Crystal record: Dy5Ni2Bi (I4/mcm)

The starting structure is Materials Project mp-1212912.

Method
VASP relaxed the atoms and the lattice in PBE, with PBE PAW potentials (Ni_pv, Dy_3, Bi), a 520 eV cutoff, Gaussian smearing of 0.1 eV and 5×5×5 k-points along the computed cell's own vectors. The spins are collinear and spin–orbit coupling is left out, so no moment has an orbital part. An atom's moment is the part within a sphere round it, so the atoms' moments needn't add up to the cell's.

Computing times, on virtual CPUs of a shared server
Method | k-points | Work | Runs | Total CPU time
PBE (VASP) | 5×5×5 | 1 cell of 16 atoms, relaxed | 10 | 5.5 h
A total includes any relaxation, mostly from another method's geometry, and further runs for band edges, spin states, other properties or references, whose cells and meshes can differ.

The 4f electrons of Dy are frozen in the core, as in Dy³⁺, so no computed moment includes theirs. By Hund's rules the free ion has 10 μB, from spin and orbit together, and a crystal's field can lower that. The PBE formation energy is against the pure elements, each relaxed by the same method, and has no fitted corrections. In a test on known compounds, such values lay typically 0.05 eV per atom from measured enthalpies, and over 0.18 in one case of ten. It doesn't show whether the crystal is stable against other compounds.

Structure
The crystal is tetragonal (I4/mcm). Its 16-atom cell in JSON:
{"lattice_angstrom": [[-3.8463, 3.8463, 6.7505], [3.8463, -3.8463, 6.7505], [3.8463, 3.8463, -6.7505]], "species": ["Ni", "Ni", "Ni", "Ni", "Dy", "Dy", "Dy", "Dy", "Dy", "Dy", "Dy", "Dy", "Dy", "Dy", "Bi", "Bi"], "fractional": [[0.1316, 0.6316, 0.7633], [0.8684, 0.3684, 0.2367], [0.6316, 0.8684, 0.5], [0.3684, 0.1316, 0.5], [0.0, 0.0, 0.0], [0.5, 0.5, 0.0], [0.7896, 0.2896, 0.8118], [0.2104, 0.7104, 0.1882], [0.4778, 0.9778, 0.1882], [0.2896, 0.4778, 0.5], [0.0222, 0.2104, 0.5], [0.5222, 0.0222, 0.8118], [0.7104, 0.5222, 0.5], [0.9778, 0.7896, 0.5], [0.25, 0.25, 0.0], [0.75, 0.75, 0.0]]}

Spin moments in μB, without the 4f electrons of Dy, in the same order of atoms:
PBE: 0.00 0.00 0.00 0.00 0.00 0.00 0.00 0.00 0.00 0.00 0.00 0.00 0.00 0.00 0.00 0.00

Results
Property | Method and value
Net spin moment of the 16-atom cell, without the 4f electrons of Dy | PBE gives 0.00 μB
Formation energy | PBE gives −0.465 eV/atom
Volume | PBE gives 24.97 Å³ per atom

In PBE the state given has no atom with a moment of 0.1 μB or more, and no gap or one of under 0.1 eV. Its spins started with sizes of 1.5 μB on Ni. The crystal was first relaxed from a start with parallel spins, and two other patterns of signs were then tried at that geometry. Both ended with much the same moments as the first. An order that wasn't tried may lie lower. The relaxation kept the symmetry of the atoms and their starting spins. Any distortions of under 0.02 Å were then averaged out.